Relaxed structures: HoCd2

Films of HoCd2 with (11-20) faces were cut to different thicknesses. Each has the bulk's composition, and bare surfaces. The in-plane lattice was held at the bulk's, and all atoms relaxed.

HoCd2 (P6/mmm), spin-polarized, relaxed in PBEsol (doubtful):
{"group": "P6/mmm", "cell": {"a": 4.907, "c": 3.396}, "sites": [["Cd", "2d", "1/3", "2/3", 0.5], ["Ho", "1a", 0, 0, 0]]}

The (11-20) surface of HoCd2 (P6/mmm), 4.9 Å film, spin-polarized, relaxed in PBEsol:
6
Lattice="3.3958 0 0 0 8.4996 0 0 0 15.4536" pbc="T T F"
Cd 1.698 1.488 6.323
Cd 1.698 7.012 6.323
Ho 0 4.25 6.891
Ho 0 0 8.562
Cd 1.698 2.762 9.131
Cd 1.698 5.738 9.131

The (11-20) surface of HoCd2 (P6/mmm), 9.8 Å film, spin-polarized, relaxed in PBEsol:
12
Lattice="3.3958 0 0 0 8.4996 0 0 0 20.3608" pbc="T T F"
Cd 1.698 1.428 6.426
Cd 1.698 7.071 6.426
Ho 0 4.25 6.576
Ho 0 0 8.873
Cd 1.698 2.84 8.978
Cd 1.698 5.659 8.978
Cd 1.698 1.409 11.383
Cd 1.698 7.09 11.383
Ho 0 4.25 11.488
Ho 0 0 13.785
Cd 1.698 2.822 13.935
Cd 1.698 5.678 13.935
